Relaxed structures: Co3In2S2

One point defect at a time was put into Co3In2S2: In-on-Co antisite; N interstitial; H interstitial. The perfect cell has 28 atoms. Its lattice was held, and the atoms relaxed.

A neutral In-on-Co antisite in Co3In2S2 (R-3m), 28-atom cell, relaxed in PBEsol:
{"group": "C2/m", "cell": {"a": 10.778, "b": 10.474, "c": 7.514, "beta": 92.29}, "sites": [["Co", "2b", 0, 0.5, 0], ["Co", "4f", 0.25, 0.25, 0.5], ["Co", "8j", 0.1246, 0.1259, 0.25], ["Co", "8j", 0.1265, 0.3755, 0.252], ["In", "2a", 0, 0, 0], ["In", "4g", 0, 0.2624, 0], ["In", "4h", 0, 0.2619, 0.5], ["In", "4i", 0.2331, 0.5, 0.987], ["In", "4i", 0.2394, 0.5, 0.5087], ["S", "4i", 0.0141, 0, 0.6524], ["S", "4i", 0.0268, 0.5, 0.7207], ["S", "8j", 0.2212, 0.2482, 0.7781]]}

A neutral N interstitial in Co3In2S2 (R-3m), 28-atom cell, relaxed in PBEsol:
{"group": "R3m", "cell": {"a": 10.474, "c": 13.383}, "sites": [["Co", "9b", 0.0863, 0.1727, 0.6837], ["Co", "9b", 0.1659, 0.0829, 0.3259], ["Co", "18c", 0.0011, 0.251, 0.0006], ["In", "3a", 0, 0, 0.5443], ["In", "3a", 0, 0, 0.9945], ["In", "9b", 0.1678, 0.3355, 0.8353], ["In", "9b", 0.1686, 0.3372, 0.34], ["N", "3a", 0, 0, 0.3964], ["S", "3a", 0, 0, 0.205], ["S", "3a", 0, 0, 0.7908], ["S", "9b", 0.0083, 0.5041, 0.2263], ["S", "9b", 0.169, 0.338, 0.1105]]}

A neutral H interstitial in Co3In2S2 (R-3m), 28-atom cell, relaxed in PBEsol:
29
Lattice="5.2369 -3.0235 4.4609 5.2369 3.0235 -4.4609 0 6.047 4.4609" pbc="T T T"
In 5.234 3.026 -4.427
Co 5.232 1.536 -2.209
Co 6.532 3.829 -2.176
S 5.205 3.04 -0.706
In 5.237 0.024 0.022
In 2.636 4.572 0.034
S 2.632 1.528 0.761
S 7.835 1.529 0.758
S 5.245 6.066 0.751
In 2.604 -1.476 2.231
In 7.855 -1.488 2.241
In 5.22 3.054 2.231
Co 5.233 -1.489 2.267
Co 3.94 0.773 2.258
Co 6.546 0.784 2.267
Co 9.144 0.78 2.255
Co 2.589 3.046 2.285
Co 7.83 3.042 2.272
Co 3.925 5.319 2.252
Co 6.544 5.316 2.255
Co 9.156 5.34 2.272
H 1.467 2.2 3.093
S 5.249 0.017 3.751
S 2.609 4.591 3.755
S 7.846 4.564 3.762
In 2.746 1.462 4.553
S 5.233 3.069 5.219
In 5.156 0.071 6.53
Co 6.536 2.309 6.716
